Tetragonal LuHf2NbO8 from first principles

This crystal was derived from ScHf2NbO8 (I-4; itself made from ZrSiO4 by substitution) by replacing Sc by Lu.

Method
Our DFT code relaxed the cell in HSE06, with our DFT code's soft PAW datasets, plane waves to 420 eV, Gaussian smearing of 0.02 eV. A copy was also relaxed with r2SCAN (our DFT code) and the machine-learned potential MACE-MPA-0.

Computing times, on virtual CPUs of a shared AMD EPYC server
Method | k-points | One run
HSE06 (our DFT code) | 6×6×6 | 60 s on 6 CPUs
HSE06 (VASP) | 3×3×3 | not given
r2SCAN (our DFT code) | 6×6×6 | 60 s on 1 CPU
r2SCAN+rVV10 (our DFT code) | 6×6×6 | 40 s on 1 CPU
MVS (VASP) | 6×6×6 | not given
TPSSh (VASP) | 3×3×3 | not given
HSE06+BSE (VASP) | 5×5×5 | not given
MACE-MPA-0 | n/a | under 1 s on 1 CPU
One run is the wall time to compute the 12-atom cell from scratch, at fixed geometry with those k-points, plus any analysis of its bands, orbitals and charges, which differs between methods. Semilocal runs correct the energies, forces and stresses of HSE06 (VASP) for a coarse k-mesh, and a single run's time leaves them out. The time of a method with +BSE in its name includes its semilocal bands and screening, but not the run whose gap it borrows.

Structure
The crystal is tetragonal (I-4). Its primitive cell in extended XYZ format, in Å:
12
Lattice="0 -5.1125 0 -5.1125 0 0 2.5563 -2.5563 -5.2358" pbc="T T T"
O -1.059 -3.741 -3.607
O -1.409 -4.138 -1.075
O -3.703 -0.975 -1.075
O 1.059 -6.484 -3.607
O -1.581 -6.259 -4.16
O -3.928 -3.615 -1.629
O -1.184 -1.497 -1.629
O 1.581 -3.966 -4.16
Lu -2.556 -2.556 0
Nb 0 -2.556 -2.618
Hf 0 0 0
Hf -2.556 -5.113 -2.618

Lu has 8 O at 2.23 to 2.38 Å; Hf has 8 O at 2.02 to 2.51 Å; Nb has 4 O at 1.87 Å.

Properties
Property | Method and value
Band gap (eV) | HSE06 gives 4.99, r2SCAN gives 3.75
Formation energy (eV/atom) | HSE06 gives −3.390, r2SCAN gives −3.561, MACE-MPA-0 gives −3.465
Volume per atom (Å³) | HSE06 gives 11.40, r2SCAN gives 11.40, MACE-MPA-0 gives 11.57
Harmonic-mean electron mass (m_e) | r2SCAN gives 2.156
Harmonic-mean hole mass (m_e) | r2SCAN gives 2.02
Highest TO phonon at Γ (cm⁻¹) | MACE-MPA-0 gives 780

In HSE06 the gap is indirect.

Stability
At 0 K, PBEsol in our DFT code finds it unstable, with imaginary vibration at the zone centre (down to 58i cm⁻¹).